TiMn2Bi (I4/mcm)

The starting structure is that of Ti3Sb (I4/mcm), with the Ti on one of its sites replaced by Mn, and Sb replaced by Bi.

VASP relaxed the atoms and the lattice in PBE, with PBE PAW potentials (Ti_pv, Mn_pv, Bi), a 520 eV cutoff, Gaussian smearing of 0.1 eV and 5×5×5 k-points along the computed cell's own vectors. The spins are collinear and spin–orbit coupling is left out, so no moment has an orbital part. An atom's moment is the part within a sphere round it, so the atoms' moments needn't add up to the cell's. In a test, such moments on V to Ni lay typically 0.2 to 0.4 μB from measured ordered moments. In a test, a search of spin orders like the one below ended with antiparallel spins for three in four known antiferromagnets, and with parallel ones for seven in eight ferromagnets.

Computing times, on virtual CPUs of a shared server
Method | k-points | Work | Runs | Total CPU time
PBE (VASP) | 5×5×5 | 1 cell of 16 atoms, relaxed | 5 | 5 h
A total includes any relaxation, mostly from another method's geometry, and further runs for band edges, spin states, other properties or references, whose cells and meshes can differ.

A machine-learned potential finds that the relaxed structure, once disturbed, distorts and gains about 104 meV per atom or more. The PBE formation energy is against the pure elements, each relaxed by the same method, and has no fitted corrections. In a test on known compounds, such values lay typically 0.05 eV per atom from measured enthalpies, and over 0.18 in one case of ten.

The crystal is tetragonal, I4/mcm (No. 140), with a = 10.428 Å, c = 5.394 Å. These and the sites are of the conventional cell, and the computed one has 16 atoms.

Element | Site | Position | Spin moment in PBE (μB)
Ti | 4a | 0, 0, 1/4 | −1.19
Ti | 4b | 0, 1/2, 1/4 | −0.46
Mn | 16k | 0.0643, 0.2065, 0 | 3.17
Bi | 8h | 0.3293, 0.1707, 0 | −0.12

Net spin moment of the 16-atom cell: PBE gives 21.36 μB
Formation energy: PBE gives 0.336 eV/atom
Volume: PBE gives 18.33 Å³ per atom

In PBE the state given has antiparallel spins that don't cancel, and no gap or one of under 0.1 eV. Its spins started with sizes of 4 μB on Mn. The crystal was first relaxed from a start with parallel spins, and two other patterns of signs were then tried at that geometry. The first state is the one given. The nearest other had antiparallel spins that don't cancel, with a net moment of 15.62 μB for this cell, and lay 76 meV per atom of Mn above it. An order that wasn't tried may lie lower. The relaxation kept the symmetry of the atoms and their starting spins. Any distortions of under 0.02 Å were then averaged out.

As the formation energy is positive, the crystal is unstable against its elements in this method.